Computed properties of Ba2Au4SiGeS4Se4 (P2)

Ba2Au4SiGeS4Se4 was built from SrAu2GeS2Se2 (C2) by rearranging the S and Se atoms into a pattern of space group P21212, then replacing Sr by Ba, then replacing 50% of the Ge by Si in an ordered pattern.

Method
Structure relaxed by r2SCAN in the program VASP. Relaxed separately: the hybrid HSE06 (VASP) and PBEsol (VASP).

Computing times, on virtual CPUs of a shared Intel Xeon server
Method | k-points | One run
r2SCAN (VASP) | 4×3×4 | not given
PBEsol (VASP) | 4×3×4 | not given
TASK (VASP) | 4×3×4 | not given
SCAN (GPAW) | 4×3×4 | 30 min on 8 CPUs
HSE06 (VASP) | 2×2×2 | not given
One run is the wall time to compute the 16-atom cell from scratch, at fixed geometry with those k-points, plus any analysis of its bands, orbitals and charges, which differs between methods. Semilocal runs correct the energies, forces and stresses of HSE06 (VASP) for a coarse k-mesh, and a single run's time leaves them out.

The formation energy's elemental references include the S8 molecule. Optical values are for the mean permittivity over polarisations, from direct transitions, broadened by 0.1 eV or more, and lack excitons, local fields and phonons. They have a k-mesh of their own (6×4×6), which can leave them a few per cent off. The onset of absorption is not the band gap. In tests on known crystals, it was typically 23% too low in PBEsol and 8% too low in r2SCAN. In tests on transparent crystals, the index at 589 nm was typically 11% too high in PBEsol and 6% too high in r2SCAN. The HSE06 k-mesh is coarse, which can put its gap about 0.1 eV off.

Structure
Monoclinic, P2 (No. 3), with a = 7.993 Å, b = 6.478 Å, c = 8.212 Å, β = 90.1°
S 2e (0.342, 0.688, 0.154), 2e (0.164, 0.805, 0.662)
Se 2e (0.176, 0.202, 0.330), 2e (0.670, 0.304, 0.163)
Si 1c (1/2, 0.504, 0)
Ge 1b (0, 0.999, 1/2)
Ba 1a (0, 0.973, 0), 1d (1/2, 0.527, 1/2)
Au 2e (0.499, 0.991, 0.177), 2e (0.001, 0.509, 0.679)

Properties
Property | Method and value
Band gap (eV) | r2SCAN gives 1.12, HSE06 gives 1.73, PBEsol gives 0.49
Formation energy (eV/atom) | r2SCAN gives −0.892, HSE06 gives −0.864, PBEsol gives −0.752
Volume per atom (Å³) | r2SCAN gives 26.57, HSE06 gives 26.91, PBEsol gives 25.21
Onset of strong absorption (10 per μm), in eV | r2SCAN gives 2.85, PBEsol gives 2.20
Reflectance at 589 nm (%) | r2SCAN gives 24.4, PBEsol gives 31.8

In r2SCAN the gap is direct in this ordered cell; the valence edge is mainly Au d and Au s. The hybrid DD-r2SCANH in the program VASP has no result, as it needs a permittivity, and no sound one was reached.

Stability
At 0 K, the machine-learned potential MACE-MPA-0 finds a vibration that is very soft or unstable.